Triclinic KCrSbAsS7 from first principles

This crystal was derived from KCrAs2S7 (C2; itself made from KCrP2S7 by substitution) by replacing 50% of the As by Sb in an ordered pattern.

VASP relaxed the cell in PBEsol, with PBE PAW potentials (S, K_sv, Cr_pv, As, Sb), a 500 eV cutoff, Gaussian smearing of 0.02 eV. That geometry also served for the hybrid PBEsol0 (VASP) and r2SCAN (VASP).

Computing times, on virtual CPUs of a shared server
Method | k-points | One run
PBEsol (VASP) | 4×4×4 | 3.6 min on 4 CPUs
r2SCAN (VASP) | 4×4×4 | 18 min on 4 CPUs
PBEsol0 (VASP) | 2×2×2 | 11 min on 6 CPUs
One run is the wall time to compute the 11-atom cell from scratch, at fixed geometry with those k-points, plus any analysis of its bands, orbitals and charges, which differs between methods.

An atom moved by 0.8 Å as the cell relaxed, so its bonds may not be those that it was built with. The formation energy's elemental references include the S8 molecule. The spins were started parallel, and another order may lie lower.

The crystal is triclinic (P1). Its primitive cell in fractional coordinates:
a, b, c = 6.66, 6.616, 6.314 Å; α, β, γ = 95.54°, 98.27°, 94.35°
S 0.9632 0.9878 0.1112
S 0.6288 0.2376 0.7842
S 0.3502 0.3862 0.2619
S 0.6048 0.6899 0.6903
S 0.4235 0.8341 0.13
S 0.1701 0.414 0.7414
S 0.8041 0.5683 0.2161
K 0.1234 0.8614 0.6058
Cr 0.4899 0.5073 0.9754
Sb 0.0178 0.3497 0.0483
As 0.6396 0.9482 0.9354

Method | Band gap (eV) | Formation energy (eV/atom) | Spin moment per atom (μB) | Volume per atom (Å³)
PBEsol | 0.41 | −0.369 | 0.27 | 24.81
PBEsol0 | 2.37 | n/a | 0.27 | n/a
r2SCAN | 0.94 | n/a | 0.27 | n/a

In PBEsol the valence edge is mainly Cr d and S p; the conduction edge is mainly S p and Cr d. The machine-learned potential MACE-MPA-0 has no result, as it relaxes the crystal to another structure.